Crystal record: Y2PdAu3Ga4 (P-4m2)

This crystal was modelled from Y2PdCu3Ga4 (P-4m2) by replacing Cu by Au.

Method
The geometry is from r2SCAN (our DFT code, 500 eV cutoff) under symmetry constraints. Values from PBEsol (our DFT code) and the machine-learned potential PET-OMat-S follow a separate relaxation.

Computing times, on virtual CPUs of a shared AMD EPYC server
Method | k-points | One run
r2SCAN (our DFT code) | 9×9×4 | 2.2 min on 1 CPU
PBEsol (our DFT code) | 9×9×4 | 80 s on 1 CPU
v2-sregTM (VASP) | 9×9×4 | not given
r2SCAN+rVV10 (our DFT code) | 9×9×4 | 72 s on 1 CPU
HSE06 (our DFT code) | 9×9×4 | 99 s on 12 CPUs
HSE12s (our DFT code) | 9×9×4 | 2.2 min on 12 CPUs
PET-OMat-S | n/a | under 1 s on 1 CPU
PBEsol+DMFT (w2dynamics) | 8×8×4 | not given
One run is the wall time to compute the 10-atom cell from scratch, at fixed geometry with those k-points, plus any analysis of its bands, orbitals and charges, which differs between methods. DMFT's k-points and times are for primitive cells, which can have fewer atoms, and one run covers its bands and all the iterations of its loop.

r2SCAN: This metal's shear constants change too much with the k-mesh or smearing to give. The density of states is a broadened average over interpolated bands, and can be 20% or more from the value at the Fermi level itself.

Structure
{"space_group": "P-4m2 (No. 115)", "abc_angstrom": [4.218, 4.218, 10.794], "angles": [90, 90, 90], "sites": [["Au", "1b", 0.5, 0.5, 0], ["Au", "2g", 0.5, 0, 0.3599], ["Ga", "1c", 0.5, 0.5, 0.5], ["Ga", "1d", 0, 0, 0.5], ["Ga", "2g", 0.5, 0, 0.1305], ["Y", "2g", 0, 0.5, 0.2451], ["Pd", "1a", 0, 0, 0]]}

Stability
At 0 K, PBEsol finds no imaginary vibration at the zone centre.

Properties
Property | Method and value
Formation energy (eV/atom) | r2SCAN gives −0.726, PBEsol gives −0.699, PET-OMat-S gives −0.662
Volume per atom (Å³) | r2SCAN gives 19.21, PBEsol gives 18.85, PET-OMat-S gives 19.71
Bulk modulus (GPa) | r2SCAN gives 112, PBEsol gives 114, PET-OMat-S gives 94
Density of states at E_F (states/eV per atom) | r2SCAN gives 0.44, PBEsol gives 0.48
Highest phonon at Γ (cm⁻¹) | PBEsol gives 243, PET-OMat-S gives 228

It has no band gap in r2SCAN, and the states at the Fermi level are mainly Ga p and Y d. It has none in HSE06 or HSE12s either. Dynamical mean-field theory (PBEsol+DMFT in w2dynamics; U = 5.1 eV and J = 0.7 eV on Pd d) describes the paramagnet at 600 K. Such results depend on U and J. The paramagnet is a Fermi liquid. It has a mass enhancement of 1.0 and no large unscreened d moment.